Monoclinic TiMoPd4 from first principles

This crystal was modelled from VPd2 (Immm) by replacing 50% of the V by Ti in an ordered pattern, then replacing V by Mo.

How was it computed?
PBEsol: plane-wave DFT (our DFT code), gave the structure
MACE-MPA-0: machine-learned potential, relaxed for itself
r2SCAN: meta-GGA DFT (our DFT code), relaxed for itself

Computing times, on virtual CPUs of a shared AMD EPYC server
Method | k-points | One run
PBEsol (our DFT code) | 9×9×8 | 64 s on 1 CPU
r2SCAN (our DFT code) | 9×9×8 | 59 s on 1 CPU
r2SCAN+SOC (VASP) | 9×9×8 | not given
HLE17 (VASP) | 9×9×8 | not given
MACE-MPA-0 | n/a | under 1 s on 1 CPU
One run is the wall time to compute the 6-atom cell from scratch, at fixed geometry with those k-points, plus any analysis of its bands, orbitals and charges, which differs between methods.

The density of states is a broadened average over interpolated bands, and can be 20% or more from the value at the Fermi level itself.

What does the calculation predict?
Property | PBEsol | MACE-MPA-0 | r2SCAN
Formation energy (eV/atom) | −0.403 | −0.372 | −0.373
Volume per atom (Å³) | 14.57 | 15.31 | 14.87
Bulk modulus (GPa) | 222 | 182 | 211
Density of states at E_F (states/eV per atom) | 0.69 | n/a | 0.66
Shear modulus (GPa) | 93 | 74 | 84
Debye temperature from elasticity (K) | 399 | 359 | 382
Highest phonon at Γ (cm⁻¹) | 241 | 191 | 223

It has no band gap in PBEsol, and the states at the Fermi level are mainly Mo d, Pd d and Ti d. The hybrid HSE06 in our DFT code has no result, as its relaxation didn't settle in 14 steps.

What is known of its stability?
At 0 K, PBEsol finds no imaginary vibration at the zone centre.

Where are the atoms?
The crystal is monoclinic, C2/m (No. 12), with a = 4.733 Å, b = 8.255 Å, c = 4.739 Å, β = 109.2°. Its sites are Ti 2a (0, 0, 0); Mo 2d (0, 1/2, 1/2); Pd 4h (0, 0.166, 1/2), 4g (0, 0.336, 0).